Relaxed structures: Mn2CoAl

In Mn2CoAl, every Al atom was replaced by Mg, Zn or Cd. Each began in the structure of Mn2CoAl, and the atoms and the lattice relaxed within its symmetry.

Mn2CoCd (F-43m), spin-polarized, not the ground state, unstable to distortion according to a learned potential, relaxed in r2SCAN (GPAW) (doubtful):
{"group": "F-43m", "cell": {"a": 6.204}, "sites": [["Cd", "4d", 0.25, 0.25, 0.75], ["Co", "4b", 0, 0, 0.5], ["Mn", "4a", 0, 0, 0], ["Mn", "4c", 0.25, 0.25, 0.25]]}

Mn2CoMg (F-43m), held on the lattice of Mn2CoAl, spin-polarized, relaxed in PBEsol (VASP) (doubtful):
{"group": "F-43m", "cell": {"a": 5.646}, "sites": [["Co", "4b", 0, 0, 0.5], ["Mg", "4d", 0.25, 0.25, 0.75], ["Mn", "4a", 0, 0, 0], ["Mn", "4c", 0.25, 0.25, 0.25]]}

Mn2CoMg (F-43m), held on the lattice of Mn2CoAl, spin-polarized, relaxed in r2SCAN (GPAW) (doubtful):
{"group": "F-43m", "cell": {"a": 5.919}, "sites": [["Co", "4b", 0, 0, 0.5], ["Mg", "4d", 0.25, 0.25, 0.75], ["Mn", "4a", 0, 0, 0], ["Mn", "4c", 0.25, 0.25, 0.25]]}
